Relaxed structures: Rh3Te4

Films of Rh3Te4 were cut with (001) or (110) faces. Each has the bulk's composition, and bare surfaces. The in-plane lattice was held at the bulk's, and all atoms relaxed.

The (001) surface of Rh3Te4 (C2/m), 11.9 Å film, relaxed in PBEsol (VASP):
14
Lattice="3.9998 0 0 -1.9999 6.3355 0 0 0 24.3608" pbc="T T F"
Te 0 3.486 6.706
Rh 0 5.795 7.783
Te 2 1.725 9.025
Rh 0 3.412 9.34
Te 2 5.288 9.286
Rh 0 1.062 10.882
Te 0 3.504 11.98
Te 2 0.38 12.381
Rh 2 2.822 13.479
Rh 2 0.473 15.021
Te 2 4.932 15.075
Te 0 2.16 15.336
Rh 0 4.425 16.578
Te 2 0.398 17.655

The (110) surface of Rh3Te4 (C2/m), 7.6 Å film, relaxed in PBEsol (VASP):
14
Lattice="6.819 0.0021 0 -3.1507 5.8491 0 0 0 19.5381" pbc="T T F"
Te 5.731 0.705 6.815
Te 1.368 3.037 7.158
Rh 3.37 1.549 7.645
Rh 3.495 4.392 7.917
Te -0.838 5.243 8.223
Rh 0.435 1.21 9.017
Te 4.854 2.478 9.418
Te 2.481 5.091 10.12
Rh 3.232 0.508 10.521
Te 1.354 2.325 11.315
Rh 3.84 3.177 11.621
Rh 0.297 0.169 11.893
Te -0.852 4.53 12.38
Te 4.755 1.015 12.723
